Relaxed structures: HfTe2

One point defect at a time was put into HfTe2: Hf vacancy; O interstitial; H interstitial. The perfect cell has 27 atoms. Its lattice was held, and the atoms relaxed.

A neutral O interstitial in HfTe2 (P-3m1), 27-atom cell, relaxed in PBE+D3(BJ) (VASP):
28
Lattice="0 -6.7235 -6.552 5.8227 3.3617 -6.552 5.8227 -3.3617 6.552" pbc="T T T"
Te 5.952 1.081 -8.515
Te 3.882 -2.441 -8.371
Te 7.761 -2.347 -8.375
Te 9.705 -5.645 -8.345
Te 1.85 -5.77 -8.245
Te 5.913 -5.77 -8.245
Hf 9.705 -3.405 -6.567
Hf 1.868 -3.52 -6.544
Hf 5.895 -3.52 -6.544
Te 5.71 -1.13 -4.932
Te 3.882 -4.575 -4.766
Te 7.765 -4.494 -4.746
Te 9.705 -7.437 -4.101
Te 7.634 -2.281 -1.963
Te 5.825 -5.709 -1.823
Te 3.882 -2.282 -1.834
Hf 9.705 -3.397 -0.301
Hf 1.931 -3.421 -0.083
Hf 5.832 -3.421 -0.083
Hf 3.882 -0.085 0.027
Hf 7.975 -0.194 0.128
Hf 11.434 -0.194 0.128
O 9.705 -1.473 0.21
Te 7.876 -4.492 1.62
Te 3.882 -4.512 1.732
Te 5.821 -7.856 1.806
Te 1.899 -1.239 1.778
Te 5.865 -1.239 1.778

A neutral H interstitial in HfTe2 (P-3m1), 27-atom cell, relaxed in PBE+D3(BJ) (VASP):
{"group": "R3m", "cell": {"a": 11.645, "c": 19.656}, "sites": [["H", "3a", 0, 0, 0.4743], ["Hf", "9b", 0.2002, 0.1001, 0.4497], ["Hf", "9b", 0.2216, 0.4433, 0.4494], ["Hf", "9b", 0.2222, 0.1111, 0.1156], ["Te", "3a", 0, 0, 0.0244], ["Te", "3a", 0, 0, 0.343], ["Te", "3a", 0, 0, 0.6921], ["Te", "9b", 0.1028, 0.5514, 0.2113], ["Te", "9b", 0.1044, 0.5522, 0.8706], ["Te", "9b", 0.1099, 0.555, 0.5403], ["Te", "18c", 0.0038, 0.3365, 0.0263]]}
